Relaxed structures: HfTiS4

Films of HfTiS4 with (100) faces were cut to different thicknesses. Each has the bulk's composition, and bare surfaces. Indices refer to the conventional cell of the ordered crystal (P21). The in-plane lattice was held at the bulk's, and all atoms relaxed.

HfTiS4 (P21), relaxed in PBEsol (VASP):
{"group": "P2_1", "cell": {"a": 5.861, "b": 6.131, "c": 6.158, "beta": 98.47}, "sites": [["Hf", "2a", 0.2987, 0.0569, 0.9501], ["S", "2a", 0.0744, 0.146, 0.5677], ["S", "2a", 0.0889, 0.3684, 0.0769], ["S", "2a", 0.4204, 0.7703, 0.2573], ["S", "2a", 0.4218, 0.7263, 0.7338], ["Ti", "2a", 0.2839, 0.4321, 0.4531]]}

HfTiS4 (P21), relaxed in r2SCAN (VASP):
{"group": "P2_1", "cell": {"a": 5.987, "b": 6.188, "c": 6.235, "beta": 99.15}, "sites": [["Hf", "2a", 0.294, 0.0566, 0.9518], ["S", "2a", 0.0735, 0.1521, 0.574], ["S", "2a", 0.0848, 0.3612, 0.0834], ["S", "2a", 0.4278, 0.7664, 0.2518], ["S", "2a", 0.4287, 0.7304, 0.7331], ["Ti", "2a", 0.2821, 0.4332, 0.4545]]}

The (100) surface of HfTiS4 (P21), 5.8 Å film, relaxed in HSE06 (VASP):
12
Lattice="6.1644 0 0 0 6.2111 0 0 0 17.9347" pbc="T T F"
S 5.254 2.849 7.334
S 3.972 5.797 7.31
S 1.93 1.929 7.753
S 1.2 4.972 7.835
Hf 5.892 0.653 8.431
Ti 3.328 3.631 8.444
Hf 2.81 0.22 9.504
Ti 0.246 3.453 9.491
S 4.282 2.111 10.1
S 5.012 5.154 10.181
S 0.889 1.286 10.625
S 2.171 4.234 10.6

The (100) surface of HfTiS4 (P21), 5.8 Å film, relaxed in PBEsol (VASP):
12
Lattice="6.1317 0 0 0 6.1572 0 0 0 17.9347" pbc="T T F"
S 5.23 2.84 7.319
S 3.941 5.771 7.297
S 1.923 1.883 7.751
S 1.191 4.9 7.827
Hf 5.876 0.655 8.418
Ti 3.3 3.621 8.427
Hf 2.81 0.21 9.516
Ti 0.234 3.401 9.508
S 4.257 2.122 10.107
S 4.989 5.139 10.184
S 0.875 1.251 10.638
S 2.164 4.181 10.616

The (100) surface of HfTiS4 (P21), 5.8 Å film, relaxed in r2SCAN (VASP):
12
Lattice="6.1875 0 0 0 6.2352 0 0 0 17.9347" pbc="T T F"
S 5.263 2.848 7.311
S 3.999 5.825 7.302
S 1.938 1.93 7.743
S 1.198 4.998 7.826
Hf 5.914 0.662 8.431
Ti 3.345 3.643 8.434
Hf 2.82 0.213 9.504
Ti 0.252 3.468 9.501
S 4.291 2.113 10.109
S 5.031 5.181 10.192
S 0.905 1.286 10.633
S 2.169 4.263 10.623

The (100) surface of HfTiS4 (P21), 11.6 Å film, relaxed in HSE06 (VASP):
24
Lattice="6.1644 0 0 0 6.2111 0 0 0 23.7313" pbc="T T F"
S 4.932 2.506 6.416
S 4.121 5.585 6.518
Ti 3.663 3.654 7.829
Hf 5.666 0.572 7.878
S 1.667 2.037 8.397
S 1.437 5.027 8.412
S 4.514 2.087 9.525
S 4.794 5.062 9.514
Hf 2.691 0.331 10.103
Ti 0.465 3.468 10.17
S 0.885 1.359 11.355
S 2.15 4.388 11.39
S 5.232 3.567 12.341
S 3.967 0.385 12.376
Hf 5.774 1.413 13.629
Ti 3.548 4.488 13.561
S 1.712 2.894 14.217
S 1.432 5.868 14.206
S 4.52 2.929 15.32
S 4.749 5.918 15.335
Hf 2.584 1.173 15.854
Ti 0.581 4.302 15.902
S 1.039 2.37 17.213
S 1.85 5.45 17.315

The (100) surface of HfTiS4 (P21), 11.6 Å film, relaxed in PBEsol (VASP):
24
Lattice="6.1317 0 0 0 6.1572 0 0 0 23.7313" pbc="T T F"
S 4.922 2.604 6.538
S 4.041 5.694 6.691
Hf 5.656 0.688 8.013
Ti 3.611 3.707 7.956
S 1.693 2.061 8.401
S 1.402 5.007 8.413
S 4.457 2.156 9.649
S 4.807 5.086 9.621
Hf 2.693 0.339 10.094
Ti 0.46 3.46 10.19
S 0.847 1.299 11.337
S 2.2 4.313 11.381
S 5.266 3.573 12.35
S 3.913 0.43 12.395
Ti 3.526 4.427 13.541
Hf 5.759 1.39 13.637
S 1.741 2.8 14.11
S 1.391 5.731 14.082
S 4.468 2.88 15.318
S 4.759 5.825 15.33
Hf 2.59 1.041 15.718
Ti 0.545 4.179 15.775
S 0.975 2.192 17.04
S 1.857 5.282 17.193

The (100) surface of HfTiS4 (P21), 11.6 Å film, relaxed in r2SCAN (VASP):
24
Lattice="6.1875 0 0 0 6.2352 0 0 0 23.7313" pbc="T T F"
S 4.957 2.483 6.391
S 4.16 5.584 6.476
Ti 3.676 3.652 7.804
Hf 5.688 0.56 7.86
S 1.67 2.025 8.366
S 1.449 5.047 8.383
S 4.528 2.077 9.512
S 4.802 5.08 9.504
Hf 2.695 0.327 10.097
Ti 0.459 3.473 10.155
S 0.888 1.349 11.357
S 2.152 4.401 11.386
S 5.246 3.586 12.345
S 3.982 0.402 12.374
Hf 5.789 1.424 13.634
Ti 3.553 4.513 13.576
S 1.709 2.906 14.228
S 1.434 5.91 14.219
S 4.543 2.939 15.348
S 4.764 5.961 15.365
Hf 2.594 1.191 15.871
Ti 0.582 4.334 15.927
S 1.066 2.402 17.255
S 1.863 5.503 17.341

The (100) surface of HfTiS4 (P21), 17.4 Å film, relaxed in HSE06 (VASP):
36
Lattice="6.1644 0 0 0 6.2111 0 0 0 29.5279" pbc="T T F"
S 4.928 2.467 6.354
S 4.112 5.545 6.46
Hf 5.66 0.531 7.815
Ti 3.657 3.609 7.769
S 1.661 2.001 8.347
S 1.432 4.99 8.366
S 4.516 2.05 9.465
S 4.784 5.023 9.453
Hf 2.696 0.295 10.051
Ti 0.452 3.439 10.125
S 0.894 1.337 11.308
S 2.125 4.373 11.369
S 3.949 0.373 12.317
S 5.235 3.549 12.272
Hf 5.815 1.407 13.55
Ti 3.519 4.486 13.487
S 1.454 5.887 14.338
S 1.673 2.914 14.351
S 4.536 2.94 15.19
S 4.755 5.914 15.177
Hf 2.733 1.209 15.978
Ti 0.437 4.341 16.041
S 0.866 2.243 17.211
S 2.153 5.278 17.256
S 3.976 1.28 18.22
S 5.207 4.454 18.159
Ti 3.535 5.389 19.403
Hf 5.778 2.322 19.476
S 1.433 0.567 20.063
S 1.701 3.804 20.075
S 4.744 0.615 21.181
S 4.514 3.838 21.162
Hf 2.578 2.085 21.713
Ti 0.574 5.218 21.759
S 1.03 3.283 23.068
S 1.846 0.15 23.174

The (100) surface of HfTiS4 (P21), 17.4 Å film, relaxed in PBEsol (VASP):
36
Lattice="6.1317 0 0 0 6.1572 0 0 0 29.5279" pbc="T T F"
S 4.916 2.608 6.525
S 4.022 5.704 6.689
Ti 3.602 3.708 7.943
Hf 5.647 0.696 8.005
S 1.685 2.065 8.396
S 1.391 5.005 8.415
S 4.451 2.164 9.64
S 4.796 5.086 9.608
Hf 2.696 0.337 10.081
Ti 0.451 3.468 10.195
S 0.851 1.306 11.33
S 2.172 4.336 11.417
S 5.269 3.606 12.331
S 3.888 0.463 12.368
Ti 3.505 4.479 13.519
Hf 5.787 1.421 13.587
S 1.693 2.867 14.307
S 1.429 5.812 14.298
S 4.495 2.939 15.229
S 4.759 5.884 15.221
Hf 2.721 1.173 15.941
Ti 0.44 4.272 16.009
S 0.822 2.131 17.159
S 2.204 5.145 17.197
S 5.238 4.415 18.111
S 3.917 1.288 18.198
Ti 3.517 5.283 19.333
Hf 5.762 2.257 19.447
S 1.385 0.429 19.888
S 1.73 3.665 19.92
S 4.751 0.529 21.132
S 4.456 3.746 21.113
Hf 2.581 1.898 21.523
Ti 0.536 5.043 21.585
S 0.956 3.047 22.839
S 1.85 6.143 23.003

The (100) surface of HfTiS4 (P21), 17.4 Å film, relaxed in r2SCAN (VASP):
36
Lattice="6.1875 0 0 0 6.2352 0 0 0 29.5279" pbc="T T F"
S 4.954 2.45 6.324
S 4.152 5.552 6.415
Ti 3.671 3.616 7.739
Hf 5.685 0.528 7.795
S 1.668 1.992 8.308
S 1.442 5.011 8.331
S 4.528 2.046 9.447
S 4.794 5.047 9.438
Hf 2.701 0.293 10.036
Ti 0.448 3.446 10.105
S 0.894 1.32 11.3
S 2.138 4.379 11.354
S 3.961 0.394 12.303
S 5.259 3.572 12.265
Hf 5.831 1.415 13.544
Ti 3.525 4.51 13.482
S 1.675 2.912 14.339
S 1.453 5.918 14.33
S 4.547 2.944 15.198
S 4.769 5.95 15.189
Hf 2.737 1.212 15.984
Ti 0.432 4.352 16.046
S 0.867 2.232 17.225
S 2.166 5.29 17.263
S 3.988 1.307 18.228
S 5.232 4.482 18.173
Ti 3.542 5.416 19.423
Hf 5.795 2.334 19.492
S 1.435 0.58 20.081
S 1.701 3.814 20.09
S 4.762 0.635 21.22
S 4.536 3.85 21.197
Hf 2.591 2.098 21.733
Ti 0.578 5.246 21.789
S 1.058 3.31 23.113
S 1.86 0.177 23.203
